Relaxed structures: ScCrO4

Films of ScCrO4 with (110) faces were cut to different thicknesses. Each has the bulk's composition, and bare surfaces. Indices refer to the conventional cell of the ordered crystal (I41/amd). The in-plane lattice was held at the bulk's, and all atoms relaxed.

The (110) surface of ScCrO4 (I41/amd), 4.8 Å film, spin-polarized, relaxed in r2SCAN:
12
Lattice="5.668 0.009 0 -2.4312 5.1201 0 0 0 17.2111" pbc="T T F"
O 1.57 1.097 6.409
O 1.667 4.032 6.409
Cr 1.618 2.565 7.159
Sc 0 0 7.687
O 0.208 2.187 8.172
O 3.029 2.943 8.172
O 4.245 0.382 9.039
O -1.008 4.747 9.039
Sc -1.216 2.56 9.524
Cr 2.834 0.004 10.052
O 2.882 1.472 10.802
O 0.355 3.657 10.802

The (110) surface of ScCrO4 (I41/amd), 4.8 Å film, spin-polarized, relaxed in PBEsol:
12
Lattice="5.6463 -0.0001 0 -2.43 5.0966 0 0 0 17.2111" pbc="T T F"
O 1.541 1.081 6.435
O 1.676 4.015 6.435
Cr 1.608 2.548 7.214
Sc 0 0 7.637
O 0.191 2.194 8.183
O 3.025 2.903 8.183
O 4.24 0.355 9.028
O -1.024 4.742 9.028
Sc -1.215 2.548 9.574
Cr 2.823 0 9.997
O 2.891 1.467 10.776
O 0.326 3.629 10.776

The (110) surface of ScCrO4 (I41/amd), 7.2 Å film, spin-polarized, relaxed in r2SCAN:
18
Lattice="5.668 0.009 0 -2.4312 5.1201 0 0 0 19.5986" pbc="T T F"
O 1.574 1.12 6.439
O 1.663 4.009 6.439
Cr 1.618 2.565 7.249
Sc 0 0 7.613
O 0.244 2.266 8.204
O 2.993 2.863 8.204
O 4.252 0.5 8.909
O -1.015 4.629 8.909
Cr 2.834 0.004 9.799
Sc -1.216 2.56 9.799
O 2.671 1.497 10.689
O 0.565 3.632 10.689
O -0.322 1.369 11.395
O 3.559 3.76 11.395
Sc 1.618 2.565 11.985
Cr 0 0 12.349
O 1.285 0.662 13.159
O 1.952 4.467 13.159

The (110) surface of ScCrO4 (I41/amd), 7.2 Å film, spin-polarized, relaxed in PBEsol:
18
Lattice="5.6463 -0.0001 0 -2.43 5.0966 0 0 0 19.5986" pbc="T T F"
O 1.531 1.104 6.445
O 1.685 3.992 6.445
Cr 1.608 2.548 7.276
Sc 0 0 7.592
O 0.238 2.25 8.232
O 2.978 2.847 8.232
O 4.224 0.483 8.905
O -1.007 4.614 8.905
Cr 2.823 0 9.799
Sc -1.215 2.548 9.799
O 2.657 1.472 10.694
O 0.56 3.625 10.694
O -0.32 1.365 11.367
O 3.536 3.731 11.367
Sc 1.608 2.548 12.007
Cr 0 0 12.323
O 1.27 0.691 13.153
O 1.946 4.405 13.153

The (110) surface of ScCrO4 (I41/amd), 9.5 Å film, spin-polarized, relaxed in r2SCAN:
24
Lattice="5.668 0.009 0 -2.4312 5.1201 0 0 0 21.986" pbc="T T F"
O 1.576 1.156 6.386
O 1.661 3.973 6.386
Cr 1.618 2.565 7.236
Sc 0 0 7.611
O 0.276 2.313 8.181
O 2.961 2.816 8.181
O 4.255 0.498 8.854
O -1.018 4.631 8.854
Cr 2.834 0.004 9.774
Sc -1.216 2.56 9.902
O 2.706 1.447 10.7
O 0.531 3.682 10.7
O -0.128 1.443 11.286
O 3.365 3.686 11.286
Sc 1.618 2.565 12.084
Cr 0 0 12.212
O 1.421 0.494 13.132
O 1.816 4.636 13.132
O 3.11 2.317 13.805
O 0.127 2.812 13.805
Sc 2.834 0.004 14.375
Cr -1.216 2.56 14.75
O 4.41 1.161 15.601
O -1.173 3.968 15.601

The (110) surface of ScCrO4 (I41/amd), 9.5 Å film, spin-polarized, relaxed in PBEsol:
24
Lattice="5.6463 -0.0001 0 -2.43 5.0966 0 0 0 21.986" pbc="T T F"
O 1.514 1.105 6.446
O 1.703 3.992 6.446
Cr 1.608 2.548 7.282
Sc 0 0 7.585
O 0.239 2.268 8.237
O 2.978 2.829 8.237
O 4.216 0.461 8.903
O -1 4.635 8.903
Cr 2.823 0 9.807
Sc -1.215 2.548 9.815
O 2.66 1.415 10.721
O 0.556 3.681 10.721
O -0.163 1.415 11.265
O 3.379 3.681 11.265
Cr 0 0 12.179
Sc 1.608 2.548 12.171
O 1.393 0.461 13.083
O 1.824 4.635 13.083
O 3.062 2.268 13.749
O 0.154 2.829 13.749
Sc 2.823 0 14.401
Cr -1.215 2.548 14.704
O 4.337 1.105 15.54
O -1.121 3.992 15.54
